Tetragonal Co2Pt2IrAl from first principles

Co2Pt2IrAl was built from Co2Pt2NiAl (P4mm; itself made from CoPt by substitution) by replacing Ni by Ir.

Method
r2SCAN: meta-GGA DFT (our DFT code), gave the structure
HSE06: hybrid DFT (our DFT code), relaxed for itself
PBEsol: plane-wave DFT (our DFT code), relaxed for itself

Computing times, on virtual CPUs of a shared AMD EPYC server
Method | k-points | One run
r2SCAN (our DFT code) | 13×13×4 | 2.5 min on 1 CPU
PBEsol (our DFT code) | 13×13×4 | 63 s on 1 CPU
TPSS (VASP) | 13×13×4 | not given
HSE06 (our DFT code) | 11×11×3 | 46 s on 8 CPUs
HSE06 (VASP) | 12×12×4 | not given
PBEsol+DMFT (w2dynamics) | 18×18×4 | not given
One run is the wall time to compute the 6-atom cell from scratch, at fixed geometry with those k-points, plus any analysis of its bands, orbitals and charges, which differs between methods. HSE06 (VASP) takes its exact exchange from every second k-point along each axis. DMFT's k-points and times are for primitive cells, which can have fewer atoms, and one run covers its bands and all the iterations of its loop.

r2SCAN tends to overstate a metal's moments. HSE06 tends to make a metal's bands too wide and its moments too large, so a GGA is often nearer to measurement. The density of states is a broadened average over interpolated bands, and can be 20% or more from the value at the Fermi level itself. The spins were started parallel, and another order may lie lower.

Structure
The crystal is tetragonal (P4mm). Its primitive cell in JSON:
{"lattice_angstrom": [[2.7839, 0.0, 0.0], [0.0, 2.7839, 0.0], [0.0, 0.0, 10.386]], "species": ["Al", "Co", "Co", "Ir", "Pt", "Pt"], "fractional": [[0.5, 0.5, 0.5084], [0.0, 0.0, 0.9941], [0.0, 0.0, 0.6565], [0.0, 0.0, 0.3573], [0.5, 0.5, 0.1622], [0.5, 0.5, 0.8215]]}

Stability
At 0 K, r2SCAN finds no imaginary vibration at the zone centre.

Properties
Formation energy (eV/atom): r2SCAN gives −0.245, HSE06 gives −0.474, PBEsol gives −0.199
Spin moment per atom (μB): r2SCAN gives 0.70, HSE06 gives 0.79, PBEsol gives 0.57
Volume per atom (Å³): r2SCAN gives 13.42, HSE06 gives 13.92, PBEsol gives 13.05
Bulk modulus (GPa): HSE06 gives 193, PBEsol gives 242
Density of states at E_F (states/eV per atom): r2SCAN gives 0.74, HSE06 gives 0.28, PBEsol gives 1.09

It has no band gap in r2SCAN, and the states at the Fermi level are mainly Co d and Pt d. It has none in HSE06 either. OFR2 in the program VASP has no result, as it failed a test of convergence. Dynamical mean-field theory (PBEsol+DMFT in w2dynamics; U = 7.3 eV and J = 0.88 eV on Co d) describes the paramagnet at 600 K. Such results depend on U and J. The paramagnet is a metal whose quasiparticles are damped, so its mass enhancement is rough. It has a mass enhancement of 3.2 and unscreened d moments of up to 1.6 μB.